Relaxed structures: ScCr6Ge6

Films of ScCr6Ge6 with (10-11) faces were cut to different thicknesses. Each has the bulk's composition, and bare surfaces. The in-plane lattice was held at the bulk's, and all atoms relaxed.

ScCr6Ge6 (P6/mmm), relaxed in r2SCAN:
{"group": "P6/mmm", "cell": {"a": 5.018, "c": 8.215}, "sites": [["Cr", "6i", 0, 0.5, 0.2486], ["Ge", "2c", "1/3", "2/3", 0], ["Ge", "2d", "1/3", "2/3", 0.5], ["Ge", "2e", 0, 0, 0.3427], ["Sc", "1a", 0, 0, 0]]}

ScCr6Ge6 (P6/mmm), relaxed in PBEsol:
{"group": "P6/mmm", "cell": {"a": 4.991, "c": 8.182}, "sites": [["Cr", "6i", 0, 0.5, 0.2486], ["Ge", "2c", "1/3", "2/3", 0], ["Ge", "2d", "1/3", "2/3", 0.5], ["Ge", "2e", 0, 0, 0.3418], ["Sc", "1a", 0, 0, 0]]}

ScCr6Ge6 (P6/mmm), relaxed in r2SCAN+rVV10:
{"group": "P6/mmm", "cell": {"a": 5.004, "c": 8.197}, "sites": [["Cr", "6i", 0, 0.5, 0.2486], ["Ge", "2c", "1/3", "2/3", 0], ["Ge", "2d", "1/3", "2/3", 0.5], ["Ge", "2e", 0, 0, 0.3428], ["Sc", "1a", 0, 0, 0]]}

The (10-11) surface of ScCr6Ge6 (P6/mmm), 3.8 Å film, relaxed in r2SCAN (doubtful: the cells may be in different spin or electronic states, so their differences needn't come from the stated change):
13
Lattice="5.0183 0 0 -2.5092 9.2931 0 0 0 15.6127" pbc="T T F"
Ge 2.509 3.774 5.485
Cr 0 3.423 6.164
Ge 0 1.041 6.824
Cr 1.269 4.584 7.403
Cr 3.75 4.584 7.403
Sc 2.509 2.027 7.806
Ge 0 6.636 7.82
Ge 2.509 6.712 7.793
Cr -1.24 8.763 8.21
Cr 1.24 8.763 8.21
Ge 0 3.013 8.789
Cr 0 0.632 9.448
Ge 2.509 0.281 10.128

The (10-11) surface of ScCr6Ge6 (P6/mmm), 3.8 Å film, relaxed in PBEsol (doubtful: the cells may be in different spin or electronic states, so their differences needn't come from the stated change):
13
Lattice="4.9905 0 0 -2.4953 9.2531 0 0 0 15.6127" pbc="T T F"
Ge 2.495 3.757 5.502
Cr 0 3.422 6.193
Ge 0 1.049 6.812
Cr 1.274 4.562 7.433
Cr 3.716 4.562 7.433
Ge 2.495 6.701 7.73
Sc 2.495 2.019 7.806
Ge 0 6.589 7.883
Cr -1.221 8.728 8.18
Cr 1.221 8.728 8.18
Ge 0 2.988 8.801
Cr 0 0.615 9.42
Ge 2.495 0.28 10.11

The (10-11) surface of ScCr6Ge6 (P6/mmm), 3.8 Å film, relaxed in r2SCAN+rVV10 (doubtful: the cells may be in different spin or electronic states, so their differences needn't come from the stated change):
13
Lattice="5.0037 0 0 -2.5019 9.273 0 0 0 15.6127" pbc="T T F"
Ge 2.502 3.764 5.486
Cr 0 3.414 6.165
Ge 0 1.039 6.821
Cr 1.267 4.574 7.406
Cr 3.737 4.574 7.406
Sc 2.502 2.023 7.806
Ge 0 6.62 7.826
Ge 2.502 6.699 7.786
Cr -1.235 8.745 8.207
Cr 1.235 8.745 8.207
Ge 0 3.007 8.791
Cr 0 0.632 9.448
Ge 2.502 0.282 10.127

The (10-11) surface of ScCr6Ge6 (P6/mmm), 7.6 Å film, spin-polarized, relaxed in r2SCAN (doubtful):
26
Lattice="5.0183 0 0 -2.5092 9.2931 0 0 0 19.4342" pbc="T T F"
Ge 0 1.303 6.331
Cr 0 3.761 6.587
Ge 2.509 4.348 6.565
Cr -1.224 8.55 6.865
Cr 1.224 8.55 6.865
Ge 0 6.26 7.005
Sc 2.509 1.914 7.773
Ge 2.509 6.893 8.253
Cr -1.25 4.808 8.713
Cr 1.25 4.808 8.713
Cr 0 0.159 8.755
Ge 0 2.69 9.047
Ge 0 8.869 9.223
Ge 0 6.507 10.211
Ge 2.509 3.392 10.387
Cr 1.259 1.273 10.721
Cr 3.759 1.273 10.721
Cr 2.509 5.923 10.68
Ge 2.509 8.482 11.181
Sc 0 4.168 11.661
Ge 0 9.115 12.429
Cr -1.224 6.825 12.569
Cr 1.224 6.825 12.569
Cr 2.509 2.321 12.847
Ge 0 1.734 12.869
Ge 2.509 4.778 13.103

The (10-11) surface of ScCr6Ge6 (P6/mmm), 7.6 Å film, spin-polarized, relaxed in PBEsol (doubtful):
26
Lattice="4.9905 0 0 -2.4953 9.2531 0 0 0 19.4342" pbc="T T F"
Ge 0 1.401 6.462
Ge 2.495 4.296 6.494
Cr 0 3.901 6.866
Ge 0 6.349 6.942
Cr -1.142 8.661 7.038
Cr 1.142 8.661 7.038
Sc 2.495 1.913 7.865
Ge 2.495 6.906 8.26
Cr -1.234 4.787 8.655
Cr 1.234 4.787 8.655
Cr 0 0.165 8.755
Ge 0 2.638 9.079
Ge 0 8.83 9.297
Ge 0 6.479 10.137
Ge 2.495 3.418 10.355
Cr 2.495 5.891 10.68
Cr 1.262 1.269 10.779
Cr 3.729 1.269 10.779
Ge 2.495 8.402 11.174
Sc 0 4.142 11.57
Cr -1.142 6.648 12.396
Cr 1.142 6.648 12.396
Ge 0 8.96 12.492
Cr 2.495 2.154 12.568
Ge 0 1.76 12.94
Ge 2.495 4.655 12.972

The (10-11) surface of ScCr6Ge6 (P6/mmm), 7.6 Å film, spin-polarized, relaxed in r2SCAN+rVV10 (doubtful):
26
Lattice="5.0037 0 0 -2.5019 9.273 0 0 0 19.4342" pbc="T T F"
Ge 0 1.309 6.343
Cr 0 3.763 6.595
Ge 2.502 4.346 6.57
Cr -1.22 8.537 6.877
Cr 1.22 8.537 6.877
Ge 0 6.254 7.018
Sc 2.502 1.914 7.781
Ge 2.502 6.886 8.268
Cr -1.248 4.8 8.719
Cr 1.248 4.8 8.719
Cr 0 0.162 8.752
Ge 0 2.684 9.046
Ge 0 8.847 9.223
Ge 0 6.495 10.211
Ge 2.502 3.385 10.388
Cr 1.254 1.269 10.715
Cr 3.75 1.269 10.715
Cr 2.502 5.907 10.682
Ge 2.502 8.456 11.167
Sc 0 4.155 11.653
Ge 0 9.088 12.417
Cr -1.22 6.805 12.557
Cr 1.22 6.805 12.557
Cr 2.502 2.306 12.84
Ge 0 1.722 12.864
Ge 2.502 4.76 13.092

The (10-11) surface of ScCr6Ge6 (P6/mmm), 11.5 Å film, relaxed in r2SCAN (doubtful: the cells may be in different spin or electronic states, so their differences needn't come from the stated change):
39
Lattice="5.0183 0 0 -2.5092 9.2931 0 0 0 23.2557" pbc="T T F"
Ge 0 1.389 6.385
Ge 2.509 4.355 6.524
Cr 0 3.933 6.878
Ge 0 6.375 6.955
Cr -1.164 8.689 6.998
Cr 1.164 8.689 6.998
Sc 2.509 1.906 7.793
Ge 2.509 6.914 8.157
Cr 0 0.163 8.668
Cr -1.238 4.831 8.71
Cr 1.238 4.831 8.71
Ge 0 2.647 9.04
Ge 0 8.819 9.233
Ge 2.509 3.38 10.344
Ge 0 6.516 10.277
Cr 2.509 5.872 10.628
Cr 1.262 1.259 10.704
Cr 3.756 1.259 10.704
Ge 2.509 8.374 10.968
Sc 0 4.055 11.628
Ge 0 9.028 12.288
Cr 2.509 2.238 12.628
Cr -1.262 6.851 12.551
Cr 1.262 6.851 12.551
Ge 2.509 4.729 12.911
Ge 0 1.593 12.978
Ge 2.509 8.583 14.022
Ge 0 5.462 14.216
Cr 1.238 3.278 14.545
Cr 3.781 3.278 14.545
Cr 0 7.946 14.588
Ge 2.509 1.196 15.099
Sc 2.509 6.203 15.463
Ge 0 1.734 16.301
Cr -1.345 8.714 16.258
Cr 1.345 8.714 16.258
Cr 0 4.176 16.377
Ge 2.509 3.754 16.732
Ge 0 6.72 16.871

The (10-11) surface of ScCr6Ge6 (P6/mmm), 11.5 Å film, relaxed in PBEsol (doubtful: the cells may be in different spin or electronic states, so their differences needn't come from the stated change):
39
Lattice="4.9905 0 0 -2.4953 9.2531 0 0 0 23.2557" pbc="T T F"
Ge 0 1.406 6.411
Ge 2.495 4.343 6.564
Cr 0 3.907 6.9
Ge 0 6.348 6.989
Cr -1.146 8.661 7.021
Cr 1.146 8.661 7.021
Sc 2.495 1.908 7.824
Ge 2.495 6.89 8.203
Cr 0 0.158 8.67
Cr -1.228 4.81 8.735
Cr 1.228 4.81 8.735
Ge 0 2.633 9.055
Ge 0 8.786 9.253
Ge 0 6.482 10.291
Ge 2.495 3.363 10.357
Cr 2.495 5.841 10.626
Cr 1.254 1.251 10.709
Cr 3.737 1.251 10.709
Ge 2.495 8.332 10.959
Sc 0 4.037 11.628
Ge 0 8.995 12.297
Cr -1.254 6.824 12.547
Cr 1.254 6.824 12.547
Cr 2.495 2.233 12.629
Ge 2.495 4.712 12.898
Ge 0 1.592 12.964
Ge 2.495 8.541 14.002
Ge 0 5.442 14.201
Cr 1.228 3.264 14.521
Cr 3.762 3.264 14.521
Cr 0 7.916 14.586
Ge 2.495 1.185 15.052
Sc 2.495 6.166 15.432
Cr -1.349 8.666 16.234
Cr 1.349 8.666 16.234
Ge 0 1.726 16.267
Cr 0 4.167 16.356
Ge 2.495 3.731 16.692
Ge 0 6.668 16.845

The (10-11) surface of ScCr6Ge6 (P6/mmm), 11.5 Å film, relaxed in r2SCAN+rVV10 (doubtful: the cells may be in different spin or electronic states, so their differences needn't come from the stated change):
39
Lattice="5.0037 0 0 -2.5019 9.273 0 0 0 23.2557" pbc="T T F"
Ge 0 1.389 6.393
Ge 2.502 4.35 6.533
Cr 0 3.923 6.886
Ge 0 6.361 6.967
Cr -1.16 8.669 7.004
Cr 1.16 8.669 7.004
Sc 2.502 1.906 7.805
Ge 2.502 6.903 8.175
Cr 0 0.167 8.676
Cr -1.234 4.823 8.72
Cr 1.234 4.823 8.72
Ge 0 2.645 9.046
Ge 0 8.8 9.238
Ge 2.502 3.373 10.348
Ge 0 6.504 10.282
Cr 2.502 5.858 10.631
Cr 1.257 1.255 10.705
Cr 3.747 1.255 10.705
Ge 2.502 8.355 10.969
Sc 0 4.046 11.628
Ge 0 9.01 12.287
Cr 2.502 2.233 12.625
Cr -1.257 6.836 12.551
Cr 1.257 6.836 12.551
Ge 2.502 4.719 12.907
Ge 0 1.588 12.974
Ge 2.502 8.565 14.017
Ge 0 5.447 14.209
Cr 1.234 3.269 14.535
Cr 3.769 3.269 14.535
Cr 0 7.925 14.579
Ge 2.502 1.188 15.081
Sc 2.502 6.186 15.451
Ge 0 1.73 16.288
Cr -1.342 8.696 16.252
Cr 1.342 8.696 16.252
Cr 0 4.169 16.37
Ge 2.502 3.741 16.722
Ge 0 6.703 16.863
